Computed properties of VRuCoGa (P4mm)

The starting structure is a calculated one from the Alexandria database (agm005182187).

Method
Structure relaxed by r2SCAN in our DFT code. Relaxed separately: the hybrid HSE06 (our DFT code) and PBEsol (our DFT code).

Computing times, on virtual CPUs of a shared AMD EPYC server
Method | k-points | One run
r2SCAN (our DFT code) | 13×13×7 | 89 s on 1 CPU
PBEsol (our DFT code) | 13×13×7 | 64 s on 1 CPU
r2SCAN+SOC (VASP) | 13×13×7 | not given
mBEEF (VASP) | 13×13×7 | not given
r2SCAN (our DFT code, second run) | 13×13×7 | 57 s on 1 CPU
HSE06 (our DFT code) | 11×11×6 | 54 s on 8 CPUs
RPA@PBEsol (VASP) | n/a | not given
PBEsol+DMFT (w2dynamics) | 20×20×10 | not given
One run is the wall time to compute the 4-atom cell from scratch, at fixed geometry with those k-points, plus any analysis of its bands, orbitals and charges, which differs between methods. The RPA's time for a cell covers about twenty starts of its program, on the primitive cell and several k-meshes, which count as one run. DMFT's k-points and times are for primitive cells, which can have fewer atoms, and one run covers its bands and all the iterations of its loop.

r2SCAN tends to overstate a metal's moments. HSE06 tends to make a metal's bands too wide and its moments too large, so a GGA is often nearer to measurement. Bulk VRuCoGa was computed with parallel spins. At its relaxed geometry under PBEsol, one antiparallel start ends within 15 meV per magnetic atom, so the true order is left open. That test may not hold for r2SCAN, which finds much larger moments.

Structure
{"space_group": "P4mm (No. 99)", "abc_angstrom": [2.972, 2.972, 5.74], "angles": [90, 90, 90], "sites": [["V", "1a", 0, 0, 0.9974], ["Co", "1b", 0.5, 0.5, 0.2426], ["Ga", "1a", 0, 0, 0.4772], ["Ru", "1b", 0.5, 0.5, 0.7559]]}

Properties
Property | Method and value
Formation energy (eV/atom) | r2SCAN gives −0.351, HSE06 gives −0.467, PBEsol gives −0.332
Spin moment per atom (μB) | r2SCAN gives 0.30, HSE06 gives 0.29, PBEsol gives 0.24
Volume per atom (Å³) | r2SCAN gives 12.68, HSE06 gives 12.95, PBEsol gives 12.41
Bulk modulus (GPa) | r2SCAN gives 212, HSE06 gives 186, PBEsol gives 193

It has no band gap in r2SCAN, and the states at the Fermi level are mainly V d and Co d. It has none in HSE06 either. All-electron LDA in the program FLEUR disagrees on the spin moment per atom, giving 0.00 μB. The hybrid HSE12 in our DFT code has no result, as its electronic state failed the program's own checks. The hybrid HSE06 in the program VASP has no result, as it failed a test of convergence. Dynamical mean-field theory (PBEsol+DMFT in w2dynamics; U = 7.3 eV and J = 0.88 eV on Co d; U = 4.7 eV and J = 0.62 eV on Ru d; U = 4.9 eV and J = 0.64 eV on V d) describes the paramagnet at 600 K. Such results depend on U and J. The paramagnet is a Fermi liquid. It has a mass enhancement of 1.6 and no large unscreened d moment.

Stability
At 0 K, PBEsol finds no imaginary vibration at the zone centre. The RPA's numerical error is about 5 meV per atom in a crystal with a clear gap and 15 in one without (40 in a magnetic metal), or at times three times that, so it doesn't resolve smaller differences. Its formation energies count from magnetic elements whose own energies can be 0.1 to 0.2 eV per atom off. In RPA@PBEsol (VASP), at the r2SCAN geometry and so with some strain energy, this crystal's formation energy from the elements is −0.332 eV/atom.